Computed properties of NbCo3B2 (P6/mmm)

The starting structure is a calculated one from the Alexandria database (agm002136934).

The geometry is from r2SCAN (our DFT code, 500 eV cutoff) under symmetry constraints. Single-point runs followed with PBEsol+SOC (VASP). Values from the hybrid HSE06 (our DFT code) and PBEsol (our DFT code) follow a separate relaxation.

Computing times, on virtual CPUs of a shared AMD EPYC server
Method | k-points | One run
r2SCAN (our DFT code) | 9×9×13 | 33 s on 1 CPU
r2SCAN (VASP) | 9×9×13 | not given
PBEsol (our DFT code) | 9×9×13 | 24 s on 1 CPU
PBEsol+SOC (VASP) | 9×9×13 | not given
TASK (VASP) | 9×9×13 | not given
r2SCAN (our DFT code, second run) | 9×9×13 | 44 s on 1 CPU
HSE06 (our DFT code) | 7×7×11 | 23 s on 4 CPUs
HSE12s (our DFT code) | 7×7×11 | 28 s on 4 CPUs
RPA@PBEsol (VASP) | n/a | not given
PBEsol+DMFT (w2dynamics) | 22×16×16 | not given
One run is the wall time to compute the 6-atom cell from scratch, at fixed geometry with those k-points, plus any analysis of its bands, orbitals and charges, which differs between methods. The RPA's time for a cell covers about twenty starts of its program, on the primitive cell and several k-meshes, which count as one run. DMFT's k-points and times are for primitive cells, which can have fewer atoms, and one run covers its bands and all the iterations of its loop.

A machine-learned potential finds that this structure, once disturbed, distorts and gains at least 29 meV per atom. The properties listed below are for a state with no moment on Co. HSE06 tends to make a metal's bands too wide and its moments too large, so a GGA is often nearer to measurement. The density of states is a broadened average over interpolated bands, and can be 20% or more from the value at the Fermi level itself.

Formation energy (eV/atom): r2SCAN gives −0.332, HSE06 gives −0.133, PBEsol gives −0.486
Volume per atom (Å³): r2SCAN gives 9.71, HSE06 gives 9.55, PBEsol gives 9.62
Bulk modulus (GPa): PBEsol gives 296
Density of states at E_F (states/eV per atom): r2SCAN gives 0.47, HSE06 gives 0.30, PBEsol gives 0.52, PBEsol+SOC gives 0.55
Shear modulus (GPa): PBEsol gives 175
Debye temperature from elasticity (K): PBEsol gives 711
Highest phonon at Γ (cm⁻¹): HSE06 gives 738, PBEsol gives 746

It has no band gap in r2SCAN, and the states at the Fermi level are mainly Co d. It has none in HSE06 or HSE12s either. Dynamical mean-field theory (PBEsol+DMFT in w2dynamics; U = 7.3 eV and J = 0.88 eV on Co d; U = 3 eV and J = 0.48 eV on Nb d) describes the paramagnet at 600 K. Such results depend on U and J. The paramagnet is a Fermi liquid. It has a mass enhancement of 1.3 and no large unscreened d moment.

At 0 K, PBEsol finds no imaginary vibration at the zone centre, though the machine-learned potential PET-OMat-S finds it unstable, with imaginary vibration in a supercell of 48 atoms (down to 149i cm⁻¹). The RPA's numerical error is about 5 meV per atom in a crystal with a clear gap and 15 in one without, or at times three times that, so it doesn't resolve smaller differences. Its formation energies count from magnetic elements whose own energies can be 0.1 to 0.2 eV per atom off. In RPA@PBEsol (VASP), at the r2SCAN geometry and so with some strain energy, this crystal's formation energy from the elements is −0.321 eV/atom.

The crystal is hexagonal (P6/mmm). Its primitive cell in POSCAR format:
NbCo3B2
1.0
4.7977 0 0
-2.3989 4.1549 0
0 0 2.9226
B Co Nb
2 3 1
Direct
0.3333 0.6667 0
0.6667 0.3333 0
0.5 0 0.5
0.5 0.5 0.5
0 0.5 0.5
0 0 0